Relaxed structures: Ca8Al11NiO26

A second Ni atom was put on Al sites at different distances from the first, in Ni-doped Ca4Al6O13. All runs used one cell of 46 atoms, in which the atoms and the lattice relaxed.

Ca8Al11NiO26 (P-4), spin-polarized, relaxed in HSE06:
{"group": "P-4", "cell": {"a": 8.816, "c": 8.806}, "sites": [["Al", "1a", 0, 0, 0], ["Al", "1c", 0.5, 0.5, 0], ["Al", "1d", 0.5, 0.5, 0.5], ["Al", "4h", 0.0016, 0.252, 0.7523], ["Al", "4h", 0.2504, 0.5015, 0.7514], ["Ca", "4h", 0.1525, 0.3444, 0.0982], ["Ca", "4h", 0.1561, 0.6497, 0.4063], ["Ni", "1b", 0, 0, 0.5], ["O", "2g", 0, 0.5, 0.2517], ["O", "4h", 0.0879, 0.8591, 0.8908], ["O", "4h", 0.0968, 0.1439, 0.6142], ["O", "4h", 0.139, 0.6403, 0.6621], ["O", "4h", 0.1397, 0.3634, 0.8424], ["O", "4h", 0.3585, 0.4128, 0.6095], ["O", "4h", 0.3628, 0.5918, 0.8885]]}

Ca8Al11NiO26 (P-4), spin-polarized, relaxed in PBEsol:
{"group": "P-4", "cell": {"a": 8.799, "c": 8.795}, "sites": [["Al", "1a", 0, 0, 0], ["Al", "1c", 0.5, 0.5, 0], ["Al", "1d", 0.5, 0.5, 0.5], ["Al", "4h", 0.0002, 0.2516, 0.7523], ["Al", "4h", 0.2504, 0.5004, 0.7511], ["Ca", "4h", 0.1522, 0.3463, 0.099], ["Ca", "4h", 0.1539, 0.6495, 0.4054], ["Ni", "1b", 0, 0, 0.5], ["O", "2g", 0, 0.5, 0.2514], ["O", "4h", 0.0917, 0.8606, 0.8897], ["O", "4h", 0.0989, 0.144, 0.6143], ["O", "4h", 0.1386, 0.3631, 0.8447], ["O", "4h", 0.139, 0.6391, 0.6594], ["O", "4h", 0.36, 0.409, 0.6106], ["O", "4h", 0.3626, 0.5935, 0.8884]]}

Ca8Al11NiO26 (P-4), spin-polarized, relaxed in r2SCAN:
{"group": "P-4", "cell": {"a": 8.813, "c": 8.802}, "sites": [["Al", "1a", 0, 0, 0], ["Al", "1c", 0.5, 0.5, 0], ["Al", "1d", 0.5, 0.5, 0.5], ["Al", "4h", 0.0016, 0.252, 0.7524], ["Al", "4h", 0.2504, 0.5015, 0.7515], ["Ca", "4h", 0.1521, 0.3444, 0.0986], ["Ca", "4h", 0.156, 0.649, 0.4064], ["Ni", "1b", 0, 0, 0.5], ["O", "2g", 0, 0.5, 0.2517], ["O", "4h", 0.0881, 0.8591, 0.8908], ["O", "4h", 0.0978, 0.1442, 0.6144], ["O", "4h", 0.139, 0.6404, 0.6621], ["O", "4h", 0.1397, 0.3635, 0.8428], ["O", "4h", 0.3583, 0.4128, 0.6094], ["O", "4h", 0.3631, 0.5922, 0.8884]]}

Ca8Al11NiO26 (P-4), spin-polarized, relaxed in r2SCAN+rVV10:
{"group": "P-4", "cell": {"a": 8.792, "c": 8.781}, "sites": [["Al", "1a", 0, 0, 0], ["Al", "1c", 0.5, 0.5, 0], ["Al", "1d", 0.5, 0.5, 0.5], ["Al", "4h", 0.002, 0.2519, 0.7524], ["Al", "4h", 0.2503, 0.5019, 0.7515], ["Ca", "4h", 0.1514, 0.3444, 0.099], ["Ca", "4h", 0.1561, 0.6482, 0.4061], ["Ni", "1b", 0, 0, 0.5], ["O", "2g", 0, 0.5, 0.2517], ["O", "4h", 0.0883, 0.8588, 0.891], ["O", "4h", 0.0988, 0.1436, 0.6147], ["O", "4h", 0.1387, 0.6406, 0.6615], ["O", "4h", 0.1398, 0.3638, 0.8433], ["O", "4h", 0.3579, 0.4127, 0.6091], ["O", "4h", 0.3635, 0.5932, 0.888]]}

Ca4Al5NiO13 (P1), close pair, spin-polarized, relaxed in HSE06:
46
Lattice="0.0001 8.8372 0.0003 8.8218 0.0001 -0.0051 0.0051 -0.0003 -8.822" pbc="T T T"
O 8.807 0.001 -8.809
Al 4.399 6.653 -8.821
O 3.172 3.185 -8.056
O 5.617 5.695 -7.985
O 5.17 1.251 -7.585
O 7.578 3.509 -7.58
O 1.285 5.262 -7.609
O 3.611 7.62 -7.585
Ca 7.429 1.288 -7.429
Ca 1.354 7.503 -7.448
Al 4.396 0.013 -6.612
Ni 0.014 4.418 -6.6
Ca 3.098 3.056 -5.797
Ca 5.749 5.812 -5.751
O 5.654 8.082 -5.656
O 3.173 0.793 -5.629
O 0.867 3.144 -5.591
O 7.983 5.696 -5.617
O 7.585 1.25 -5.17
O 1.218 7.622 -5.196
Al 6.609 0.012 -4.398
Al 0.017 2.193 -4.381
O 4.421 4.423 -4.422
Al 8.82 6.653 -4.399
Al 2.205 8.835 -4.397
O 1.219 1.197 -3.578
O 7.584 7.621 -3.611
O 5.627 0.794 -3.173
O 8.053 3.183 -3.172
O 0.801 5.662 -3.194
O 3.2 8.021 -3.202
Ca 5.796 3.057 -3.098
Ca 3.059 5.766 -3.06
Al 0.017 4.431 -2.221
Al 4.395 8.834 -2.205
Ca 7.448 7.501 -1.353
Ca 1.326 1.385 -1.327
O 7.607 5.261 -1.286
O 3.578 1.198 -1.22
O 1.241 3.651 -1.24
O 5.196 7.622 -1.219
O 5.59 3.143 -0.867
O 3.196 5.66 -0.803
Al 4.381 2.192 -0.017
Al 2.221 4.432 -0.018
Ni 6.599 4.418 -0.015

Ca4Al5NiO13 (P1), close pair, spin-polarized, relaxed in PBEsol:
46
Lattice="-0.0031 8.8071 0.003 8.8107 -0.0031 -0.0125 0.0125 -0.003 -8.8114" pbc="T T T"
O 8.806 -0.005 -8.808
O 3.184 3.171 -8.019
O 5.595 5.666 -7.95
O 5.206 1.231 -7.585
O 7.573 3.495 -7.574
O 1.291 5.263 -7.6
O 3.586 7.598 -7.591
Ca 7.445 1.281 -7.447
Ca 1.347 7.48 -7.444
Al 4.4 0.006 -6.607
Ni 0.008 4.416 -6.592
Ca 3.095 3.06 -5.781
Ca 5.734 5.767 -5.736
O 3.179 0.812 -5.626
O 0.887 3.139 -5.587
O 7.947 5.665 -5.595
O 5.637 8.016 -5.638
O 7.585 1.23 -5.208
O 1.218 7.593 -5.209
Al 2.209 -0.001 -4.399
Al 6.606 0.007 -4.401
Al 0.013 2.186 -4.386
O 4.412 4.406 -4.413
Al 0.007 6.626 -4.377
O 1.219 1.195 -3.565
O 7.589 7.599 -3.586
O 5.623 0.814 -3.182
O 8.019 3.17 -3.185
O 0.826 5.629 -3.184
O 3.199 7.978 -3.2
Ca 5.781 3.062 -3.095
Ca 3.065 5.739 -3.067
Al 4.398 0 -2.21
Al 0.013 4.404 -2.212
Ca 1.326 1.357 -1.327
O 7.596 5.261 -1.294
Ca 7.444 7.478 -1.347
O 3.563 1.194 -1.218
O 1.22 3.598 -1.222
O 5.209 7.595 -1.219
O 5.586 3.137 -0.886
O 3.184 5.628 -0.828
Al 4.384 2.186 -0.013
Al 2.211 4.405 -0.014
Ni 6.591 4.415 -0.009
Al 4.377 6.626 -0.009

Ca4Al5NiO13 (P1), close pair, spin-polarized, relaxed in r2SCAN:
46
Lattice="-0.0011 8.8319 0.0013 8.8174 -0.0011 -0.0081 0.0081 -0.0013 -8.8194" pbc="T T T"
O 8.807 -0.001 -8.81
O 3.178 3.183 -8.049
O 5.615 5.697 -7.977
O 5.175 1.245 -7.585
O 7.568 3.505 -7.57
O 1.294 5.264 -7.604
O 3.609 7.616 -7.589
Ca 7.431 1.282 -7.434
Ca 1.353 7.499 -7.445
Al 4.396 0.011 -6.61
Ni 0.012 4.42 -6.6
Ca 3.097 3.058 -5.795
Ca 5.745 5.802 -5.748
O 5.649 8.07 -5.65
O 3.172 0.795 -5.629
O 0.871 3.135 -5.595
O 7.975 5.697 -5.615
O 7.582 1.247 -5.179
O 1.219 7.613 -5.196
Al 6.609 0.011 -4.399
Al 0.016 2.191 -4.383
O 4.418 4.42 -4.42
Al 8.819 6.647 -4.396
Al 2.204 8.829 -4.397
O 1.221 1.198 -3.579
O 7.583 7.616 -3.608
O 5.626 0.796 -3.175
O 8.047 3.181 -3.179
O 0.806 5.652 -3.192
O 3.2 8.017 -3.201
Ca 5.793 3.059 -3.098
Ca 3.061 5.763 -3.063
Al 4.396 -0.002 -2.206
Al 0.015 4.424 -2.219
Ca 7.443 7.498 -1.352
Ca 1.326 1.379 -1.327
O 7.6 5.262 -1.295
O 3.578 1.198 -1.22
O 1.232 3.641 -1.233
O 5.193 7.615 -1.219
O 5.593 3.136 -0.872
O 3.192 5.65 -0.808
Al 4.382 2.193 -0.016
Al 2.218 4.424 -0.017
Ni 6.597 4.42 -0.012
Al 4.388 6.646 -0.003

Ca4Al5NiO13 (P-42c), middle pair, spin-polarized, relaxed in HSE06:
{"group": "P-42c", "cell": {"a": 8.836, "c": 8.812}, "sites": [["Al", "2f", 0.5, 0.5, 0], ["Al", "4g", 0, 0.2542, 0.75], ["Al", "4h", 0.2509, 0.5, 0.75], ["Ca", "8n", 0.1545, 0.3486, 0.096], ["Ni", "2e", 0, 0, 0], ["O", "2d", 0, 0.5, 0.25], ["O", "8n", 0.0949, 0.1455, 0.6129], ["O", "8n", 0.1392, 0.3629, 0.8406], ["O", "8n", 0.3612, 0.4105, 0.6108]]}

Ca4Al5NiO13 (started in P-42c), middle pair, spin-polarized, relaxed in PBEsol:
{"group": "P-4", "cell": {"a": 8.814, "c": 8.805}, "sites": [["Al", "1c", 0.5, 0.5, 0], ["Al", "1d", 0.5, 0.5, 0.5], ["Al", "4h", 0.0001, 0.2534, 0.75], ["Al", "4h", 0.2509, 0.5001, 0.75], ["Ca", "4h", 0.153, 0.3496, 0.0966], ["Ca", "4h", 0.1532, 0.6502, 0.4034], ["Ni", "1a", 0, 0, 0], ["Ni", "1b", 0, 0, 0.5], ["O", "2g", 0, 0.5, 0.25], ["O", "4h", 0.098, 0.8553, 0.8866], ["O", "4h", 0.0981, 0.1444, 0.6136], ["O", "4h", 0.1386, 0.637, 0.6571], ["O", "4h", 0.1387, 0.3632, 0.8429], ["O", "4h", 0.3616, 0.4079, 0.6113], ["O", "4h", 0.3618, 0.5923, 0.8886]]}

Ca4Al5NiO13 (started in P-42c), middle pair, spin-polarized, relaxed in r2SCAN:
{"group": "P-4", "cell": {"a": 8.833, "c": 8.809}, "sites": [["Al", "1c", 0.5, 0.5, 0], ["Al", "1d", 0.5, 0.5, 0.5], ["Al", "4h", 0, 0.2542, 0.75], ["Al", "4h", 0.251, 0.5, 0.75], ["Ca", "4h", 0.1542, 0.3489, 0.096], ["Ca", "4h", 0.1542, 0.651, 0.404], ["Ni", "1a", 0, 0, 0], ["Ni", "1b", 0, 0, 0.5], ["O", "2g", 0, 0.5, 0.25], ["O", "4h", 0.0956, 0.854, 0.8872], ["O", "4h", 0.0957, 0.1459, 0.6129], ["O", "4h", 0.1391, 0.6371, 0.6592], ["O", "4h", 0.1392, 0.3629, 0.8407], ["O", "4h", 0.3612, 0.4103, 0.6108], ["O", "4h", 0.3613, 0.5897, 0.8892]]}

Ca4Al5NiO13 (P-42c), middle pair, spin-polarized, relaxed in r2SCAN+rVV10:
{"group": "P-42c", "cell": {"a": 8.812, "c": 8.787}, "sites": [["Al", "2f", 0.5, 0.5, 0], ["Al", "4g", 0, 0.2541, 0.75], ["Al", "4h", 0.2509, 0.5, 0.75], ["Ca", "8n", 0.1539, 0.3493, 0.0964], ["Ni", "2e", 0, 0, 0], ["O", "2d", 0, 0.5, 0.25], ["O", "8n", 0.0962, 0.1458, 0.6129], ["O", "8n", 0.1391, 0.363, 0.8413], ["O", "8n", 0.3613, 0.4097, 0.6108]]}

Ca4Al5NiO13 (P1), far pair, spin-polarized, relaxed in HSE06:
46
Lattice="0.0012 8.8245 0.0035 8.8321 0.0012 0.0007 -0.0007 -0.0035 -8.8238" pbc="T T T"
O 8.827 8.81 -8.799
O 3.161 3.174 -8.056
O 5.688 5.608 -7.981
O 5.171 1.251 -7.574
O 7.58 3.536 -7.622
O 1.271 5.248 -7.624
O 3.579 7.607 -7.531
Ca 7.437 1.302 -7.449
Ca 1.334 7.479 -7.418
Al 4.4 0.022 -6.593
Ni 0.002 4.402 -6.609
Ca 3.097 3.06 -5.797
Ca 5.75 5.812 -5.751
O 3.169 0.802 -5.617
O 0.864 3.155 -5.584
O 7.995 5.7 -5.622
O 5.657 8.072 -5.645
O 7.619 1.231 -5.198
O 1.242 7.585 -5.158
Al 2.205 0.006 -4.385
Al 6.62 0.026 -4.404
Al 0.006 2.191 -4.386
O 4.411 4.431 -4.422
Al 8.817 6.642 -4.383
O 1.21 1.202 -3.576
O 7.585 7.619 -3.604
O 5.626 0.835 -3.207
O 8.03 3.183 -3.187
O 0.756 5.659 -3.155
O 3.203 8.036 -3.176
Ca 5.771 3.087 -3.055
Ca 3.022 5.784 -3.105
Al 4.421 0.025 -2.218
Al 8.816 4.404 -2.205
Ca 1.354 1.354 -1.323
Ca 7.514 7.437 -1.345
O 5.281 7.651 -1.251
O 3.614 1.223 -1.227
O 1.209 3.611 -1.233
O 7.579 5.178 -1.232
O 3.165 5.612 -0.871
O 5.625 3.176 -0.798
Al 4.4 2.205 -0.006
Al 2.202 4.404 -0.027
Al 6.617 4.384 -0.006
Ni 4.419 6.626 -0.005

Ca4Al5NiO13 (P1), far pair, spin-polarized, relaxed in PBEsol:
46
Lattice="0.0007 8.8096 0.0054 8.8117 0.0007 0.0006 -0.0006 -0.0054 -8.8099" pbc="T T T"
O 8.806 8.795 -8.786
O 3.167 3.17 -8.011
O 5.67 5.597 -7.949
O 5.195 1.237 -7.574
O 7.559 3.512 -7.615
O 1.262 5.258 -7.611
O 3.544 7.6 -7.521
Ca 7.441 1.297 -7.443
Ca 1.32 7.468 -7.421
Al 4.398 0.02 -6.586
Ni 8.805 4.396 -6.595
Ca 3.091 3.067 -5.774
Ca 5.724 5.785 -5.739
O 3.173 0.824 -5.607
O 0.877 3.149 -5.577
O 7.948 5.684 -5.603
O 5.638 8.027 -5.623
O 7.598 1.222 -5.208
O 1.231 7.582 -5.179
Al 2.199 0.009 -4.385
Al 6.605 0.017 -4.392
Al 8.81 2.191 -4.379
O 4.401 4.419 -4.411
Al 8.804 6.625 -4.375
O 1.204 1.203 -3.556
O 7.58 7.606 -3.57
O 5.609 0.847 -3.199
O 7.988 3.183 -3.181
O 0.79 5.637 -3.159
O 3.193 8.003 -3.174
Ca 5.748 3.085 -3.062
Ca 3.037 5.768 -3.099
Al 4.403 0.023 -2.211
Al 8.802 4.396 -2.2
Ca 1.34 1.339 -1.318
Ca 7.497 7.436 -1.326
O 3.581 1.219 -1.218
O 1.203 3.578 -1.221
O 7.573 5.198 -1.228
O 5.284 7.636 -1.247
O 3.154 5.596 -0.884
O 5.608 3.18 -0.823
Al 4.395 2.201 -0.005
Al 2.196 4.389 -0.016
Al 6.602 4.385 -0.013
Ni 4.401 6.616 -0.002

Ca4Al5NiO13 (P1), far pair, spin-polarized, relaxed in r2SCAN:
46
Lattice="0.0012 8.8203 0.0047 8.8281 0.0012 0.0009 -0.0009 -0.0047 -8.8201" pbc="T T T"
O 8.823 8.804 -8.794
O 3.164 3.171 -8.049
O 5.691 5.607 -7.974
O 5.173 1.247 -7.574
O 7.569 3.528 -7.62
O 1.276 5.249 -7.618
O 3.571 7.601 -7.52
Ca 7.438 1.297 -7.445
Ca 1.329 7.474 -7.415
Al 4.401 0.021 -6.59
Ni 8.827 4.4 -6.605
Ca 3.097 3.063 -5.793
Ca 5.743 5.808 -5.748
O 3.171 0.805 -5.613
O 0.868 3.147 -5.582
O 7.985 5.704 -5.619
O 5.655 8.065 -5.637
O 7.612 1.229 -5.195
O 1.241 7.584 -5.158
Al 2.203 0.008 -4.384
Al 6.618 0.023 -4.398
Al 0.004 2.189 -4.384
O 4.409 4.428 -4.419
Al 8.816 6.638 -4.38
O 1.208 1.203 -3.572
O 7.586 7.614 -3.597
O 5.621 0.836 -3.205
O 8.024 3.183 -3.187
O 0.76 5.651 -3.156
O 3.201 8.032 -3.174
Ca 5.766 3.088 -3.057
Ca 3.025 5.782 -3.106
Al 4.417 0.025 -2.216
Al 8.814 4.401 -2.203
Ca 1.351 1.349 -1.32
Ca 7.513 7.434 -1.339
O 5.283 7.646 -1.255
O 3.609 1.221 -1.224
O 1.207 3.604 -1.229
O 7.579 5.179 -1.232
O 3.158 5.607 -0.876
O 5.621 3.179 -0.802
Al 4.4 2.204 -0.007
Al 2.201 4.399 -0.024
Al 6.614 4.384 -0.009
Ni 4.414 6.623 -0.004

Ca4Al5NiO13 (P1), far pair, spin-polarized, relaxed in r2SCAN+rVV10:
46
Lattice="0.0011 8.7993 0.0044 8.808 0.0011 0.0014 -0.0014 -0.0044 -8.7992" pbc="T T T"
O 8.802 8.783 -8.773
O 3.151 3.164 -8.028
O 5.674 5.59 -7.949
O 5.16 1.25 -7.552
O 7.556 3.513 -7.601
O 1.271 5.243 -7.603
O 3.559 7.583 -7.504
Ca 7.418 1.288 -7.433
Ca 1.323 7.463 -7.398
Al 4.387 0.021 -6.576
Ni 0.001 4.387 -6.59
Ca 3.099 3.056 -5.779
Ca 5.726 5.793 -5.73
O 3.158 0.804 -5.602
O 0.876 3.145 -5.566
O 7.963 5.689 -5.608
O 5.645 8.045 -5.631
O 7.6 1.227 -5.19
O 1.241 7.561 -5.146
Al 2.199 0.006 -4.369
Al 6.602 0.027 -4.391
Al 0.007 2.186 -4.374
O 4.399 4.417 -4.409
Al 8.792 6.621 -4.37
O 1.204 1.197 -3.555
O 7.563 7.595 -3.586
O 5.609 0.841 -3.199
O 8 3.173 -3.178
O 3.197 8.004 -3.165
Ca 5.749 3.087 -3.05
O 0.757 5.644 -3.142
Ca 3.016 5.762 -3.105
Al 4.41 0.024 -2.21
Al 8.79 4.389 -2.197
Ca 1.345 1.346 -1.31
Ca 7.504 7.416 -1.334
O 3.596 1.217 -1.221
O 1.205 3.594 -1.23
O 7.556 5.167 -1.229
O 5.281 7.633 -1.247
O 3.155 5.593 -0.879
O 5.609 3.168 -0.801
Al 4.386 2.199 -0.007
Al 2.195 4.391 -0.027
Al 6.599 4.371 -0.005
Ni 4.406 6.607 -0.005
